Relaxed structures: Zr3Pd4Sb2As2

In Zr3Pd4Sb2As2, a fraction x of the Sb atoms was replaced by P. Every composition used one cell of 11 atoms with 2 of these sites, and the atoms and the lattice relaxed.

Zr3Pd4Sb2As2 (I-42m), relaxed in HSE06 (VASP):
{"group": "I-42m", "cell": {"a": 6.283, "c": 11.895}, "sites": [["As", "4c", 0, 0.5, 0], ["Pd", "8i", 0.2451, 0.2451, 0.8771], ["Sb", "4e", 0, 0, 0.2604], ["Zr", "2a", 0, 0, 0], ["Zr", "4d", 0, 0.5, 0.25]]}

Zr3Pd4SbPAs2 (Fmm2), relaxed in PBEsol (VASP):
{"group": "Fmm2", "cell": {"a": 8.534, "b": 8.771, "c": 11.864}, "sites": [["As", "8b", 0.25, 0.25, 0.4992], ["P", "4a", 0, 0, 0.2507], ["Pd", "8c", 0, 0.2383, 0.127], ["Pd", "8d", 0.2403, 0, 0.3745], ["Sb", "4a", 0, 0, 0.7394], ["Zr", "4a", 0, 0, 0.0006], ["Zr", "8b", 0.25, 0.25, 0.2539]]}

Zr3Pd4SbPAs2 (Fmm2), relaxed in r2SCAN (VASP):
{"group": "Fmm2", "cell": {"a": 8.614, "b": 8.85, "c": 11.922}, "sites": [["As", "8b", 0.25, 0.25, 0.4992], ["P", "4a", 0, 0, 0.2502], ["Pd", "8c", 0, 0.2384, 0.1276], ["Pd", "8d", 0.2418, 0, 0.3739], ["Sb", "4a", 0, 0, 0.7396], ["Zr", "4a", 0, 0, 0.0011], ["Zr", "8b", 0.25, 0.25, 0.2538]]}

Zr3Pd4P2As2 (I-42m), relaxed in PBEsol (VASP):
{"group": "I-42m", "cell": {"a": 5.957, "c": 11.923}, "sites": [["As", "4c", 0, 0.5, 0], ["P", "4e", 0, 0, 0.2483], ["Pd", "8i", 0.2448, 0.2448, 0.3719], ["Zr", "2a", 0, 0, 0], ["Zr", "4d", 0, 0.5, 0.25]]}

Zr3Pd4P2As2 (I-42m), relaxed in r2SCAN (VASP):
{"group": "I-42m", "cell": {"a": 6.006, "c": 12.003}, "sites": [["As", "4c", 0, 0.5, 0], ["P", "4e", 0, 0, 0.248], ["Pd", "8i", 0.2458, 0.2458, 0.3714], ["Zr", "2a", 0, 0, 0], ["Zr", "4d", 0, 0.5, 0.25]]}
